Relaxed structures: LaCo2

In LaCo2, every Co atom was replaced by Mg, Ru, Pd or Ir. Each began in the structure of LaCo2, and the atoms and the lattice relaxed within its symmetry.

LaCo2 (Fd-3m), spin-polarized, relaxed in optPBE-vdW (VASP) (doubtful):
{"group": "Fd-3m", "origin": 2, "cell": {"a": 7.323}, "sites": [["Co", "16d", 0, 0, 0.5], ["La", "8a", 0.125, 0.125, 0.125]]}

LaCo2 (Fd-3m), spin-polarized, relaxed in optB88-vdW (VASP):
{"group": "Fd-3m", "origin": 2, "cell": {"a": 7.256}, "sites": [["Co", "16d", 0, 0, 0.5], ["La", "8a", 0.125, 0.125, 0.125]]}

LaCo2 (Fd-3m), spin-polarized, relaxed in vdW-DF-C09 (SIESTA):
{"group": "Fd-3m", "origin": 2, "cell": {"a": 7.143}, "sites": [["Co", "16d", 0, 0, 0.5], ["La", "8a", 0.125, 0.125, 0.125]]}

LaMg2 (Fd-3m), relaxed in optPBE-vdW (VASP):
{"group": "Fd-3m", "origin": 2, "cell": {"a": 8.783}, "sites": [["La", "8a", 0.125, 0.125, 0.125], ["Mg", "16d", 0, 0, 0.5]]}

LaRu2 (Fd-3m), relaxed in r2SCAN (our DFT code):
{"group": "Fd-3m", "origin": 2, "cell": {"a": 7.675}, "sites": [["La", "8a", 0.125, 0.125, 0.125], ["Ru", "16d", 0, 0, 0.5]]}

LaRu2 (Fd-3m), relaxed in optPBE-vdW (VASP):
{"group": "Fd-3m", "origin": 2, "cell": {"a": 7.737}, "sites": [["La", "8a", 0.125, 0.125, 0.125], ["Ru", "16d", 0, 0, 0.5]]}

LaRu2 (Fd-3m), relaxed in HSE06 (our DFT code):
{"group": "Fd-3m", "origin": 2, "cell": {"a": 7.642}, "sites": [["La", "8a", 0.125, 0.125, 0.125], ["Ru", "16d", 0, 0, 0.5]]}

LaPd2 (Fd-3m), relaxed in r2SCAN (our DFT code):
{"group": "Fd-3m", "origin": 2, "cell": {"a": 7.832}, "sites": [["La", "8a", 0.125, 0.125, 0.125], ["Pd", "16d", 0, 0, 0.5]]}

LaPd2 (Fd-3m), relaxed in PBEsol (our DFT code):
{"group": "Fd-3m", "origin": 2, "cell": {"a": 7.742}, "sites": [["La", "8a", 0.125, 0.125, 0.125], ["Pd", "16d", 0, 0, 0.5]]}

LaPd2 (Fd-3m), relaxed in optPBE-vdW (VASP):
{"group": "Fd-3m", "origin": 2, "cell": {"a": 7.907}, "sites": [["La", "8a", 0.125, 0.125, 0.125], ["Pd", "16d", 0, 0, 0.5]]}

LaIr2 (Fd-3m), relaxed in optPBE-vdW (VASP):
{"group": "Fd-3m", "origin": 2, "cell": {"a": 7.774}, "sites": [["Ir", "16d", 0, 0, 0.5], ["La", "8a", 0.125, 0.125, 0.125]]}

LaIr2 (Fd-3m), relaxed in optB88-vdW (VASP):
{"group": "Fd-3m", "origin": 2, "cell": {"a": 7.753}, "sites": [["Ir", "16d", 0, 0, 0.5], ["La", "8a", 0.125, 0.125, 0.125]]}

LaIr2 (Fd-3m), relaxed in vdW-DF-C09 (SIESTA):
{"group": "Fd-3m", "origin": 2, "cell": {"a": 7.637}, "sites": [["Ir", "16d", 0, 0, 0.5], ["La", "8a", 0.125, 0.125, 0.125]]}

LaRu2 (Fd-3m), held on the lattice of LaCo2, relaxed in r2SCAN (our DFT code):
{"group": "Fd-3m", "origin": 2, "cell": {"a": 7.333}, "sites": [["La", "8a", 0.125, 0.125, 0.125], ["Ru", "16d", 0, 0, 0.5]]}

LaRu2 (Fd-3m), held on the lattice of LaCo2, relaxed in PBEsol (our DFT code):
{"group": "Fd-3m", "origin": 2, "cell": {"a": 7.139}, "sites": [["La", "8a", 0.125, 0.125, 0.125], ["Ru", "16d", 0, 0, 0.5]]}

LaRu2 (Fd-3m), held on the lattice of LaCo2, relaxed in optPBE-vdW (VASP):
{"group": "Fd-3m", "origin": 2, "cell": {"a": 7.323}, "sites": [["La", "8a", 0.125, 0.125, 0.125], ["Ru", "16d", 0, 0, 0.5]]}

LaRu2 (Fd-3m), held on the lattice of LaCo2, relaxed in HSE06 (our DFT code):
{"group": "Fd-3m", "origin": 2, "cell": {"a": 7.582}, "sites": [["La", "8a", 0.125, 0.125, 0.125], ["Ru", "16d", 0, 0, 0.5]]}
